Relaxed structures: HfTiTe4

One point defect at a time was put into HfTiTe4: Te vacancy (next to 3 Hf); H interstitial. The perfect cell has 24 atoms. Its lattice was held, and the atoms relaxed.

HfTiTe4 (P-3m1), relaxed in PBE+D3(BJ) (GPAW):
{"group": "P-3m1", "cell": {"a": 3.782, "c": 12.886}, "sites": [["Hf", "1a", 0, 0, 0], ["Te", "2d", "1/3", "2/3", 0.3689], ["Te", "2d", "1/3", "2/3", 0.8572], ["Ti", "1b", 0, 0, 0.5]]}

A neutral Te vacancy (next to 3 Hf) in HfTiTe4 (P-3m1), 24-atom cell, relaxed in PBE+D3(BJ) (GPAW):
{"group": "P3m1", "cell": {"a": 7.565, "c": 12.886}, "sites": [["Hf", "1b", "1/3", "2/3", 0], ["Hf", "3d", 0.3236, 0.1618, 0.9994], ["Te", "1a", 0, 0, 0.6321], ["Te", "1c", "2/3", "1/3", 0.3695], ["Te", "1c", "2/3", "1/3", 0.8638], ["Te", "3d", 0.0005, 0.5003, 0.6317], ["Te", "3d", 0.1655, 0.3311, 0.3685], ["Te", "3d", 0.1667, 0.3334, 0.8562], ["Te", "3d", 0.5014, 0.0028, 0.1415], ["Ti", "1b", "1/3", "2/3", 0.4984], ["Ti", "3d", 0.3332, 0.1666, 0.5006]]}

A neutral H interstitial in HfTiTe4 (P-3m1), 24-atom cell, relaxed in PBE+D3(BJ) (GPAW):
{"group": "P3m1", "cell": {"a": 7.565, "c": 12.886}, "sites": [["H", "1a", 0, 0, 0.0328], ["Hf", "1c", "2/3", "1/3", 0.0005], ["Hf", "3d", 0.1543, 0.3087, 0.999], ["Te", "1a", 0, 0, 0.368], ["Te", "1a", 0, 0, 0.8362], ["Te", "1b", "1/3", "2/3", 0.1312], ["Te", "1b", "1/3", "2/3", 0.6303], ["Te", "3d", 0.0014, 0.5007, 0.3673], ["Te", "3d", 0.0018, 0.5009, 0.86], ["Te", "3d", 0.3344, 0.1672, 0.6291], ["Te", "3d", 0.341, 0.1705, 0.147], ["Ti", "1c", "2/3", "1/3", 0.4967], ["Ti", "3d", 0.1668, 0.3337, 0.499]]}
